Relaxed structures: GeAs2S2Te2

In GeAs2S2Te2, every As atom was replaced by Sc, In or Bi. Each began in the structure of GeAs2S2Te2, and the atoms and the lattice relaxed within its symmetry.

GeSc2S2Te2 (I-4m2), held on the lattice of GeAs2S2Te2, relaxed in PBE:
{"group": "I-4m2", "cell": {"a": 5.664, "c": 10.44}, "sites": [["Ge", "2a", 0, 0, 0], ["S", "4e", 0, 0, 0.2566], ["Sc", "2b", 0, 0, 0.5], ["Sc", "2d", 0, 0.5, 0.75], ["Te", "4f", 0, 0.5, 0.0233]]}
